Computed properties of In2GaPAs2 (Pm)

This crystal was built from In3PAs2 (Pm; itself made from InAs by substitution) by rearranging the P and As atoms into a pattern of space group Pm, then replacing 33.3% of the In by Ga in an ordered pattern.

Structure relaxed by r2SCAN in our DFT code. Also run on that structure: the hybrid HSE06 (VASP). Relaxed separately: PBEsol (our DFT code).

Computing times, on virtual CPUs of a shared Intel Xeon server
Method | k-points | One run
r2SCAN (our DFT code) | 3×6×2 | 3.8 min on 1 CPU
PBEsol (our DFT code) | 3×6×2 | 2.2 min on 1 CPU
HSE06 (VASP) | 2×3×1 | not given
B3LYP (VASP) | 2×3×1 | not given
One run is the wall time to compute the 12-atom cell from scratch, at fixed geometry with those k-points, plus any analysis of its bands, orbitals and charges, which differs between methods.

The formation energy's elemental references include orthorhombic P.

The crystal is monoclinic (Pm). Its primitive cell in fractional coordinates:
a, b, c = 7.223, 4.166, 10.197 Å; α, β, γ = 90°, 90.24°, 90°
P 0.1677 0.5 0.6535
P 0.5141 0.5 0.0053
As 0.318 0 0.3419
As 0.9908 0 0.9999
As 0.6668 0 0.663
As 0.8498 0.5 0.32
In 0.0074 0 0.7425
In 0.3379 0 0.0853
In 0.4949 0.5 0.7526
In 0.6686 0 0.4079
Ga 0.1652 0.5 0.4191
Ga 0.8323 0.5 0.077

Property | r2SCAN | HSE06 | PBEsol
Band gap (eV) | 0.48 | 0.87 | 0.03
Formation energy (eV/atom) | −0.389 | n/a | −0.222
Volume per atom (Å³) | 25.57 | n/a | 25.32
Bulk modulus (GPa) | 65 | n/a | 62

The tight-binding model GFN1-xTB has no result, as it failed a test of convergence.

At 0 K, PBEsol finds no imaginary vibration at the zone centre. Its r2SCAN energy of mixing from In3PAs2 and Ga3PAs2 in the Pm structure is +22 meV/atom.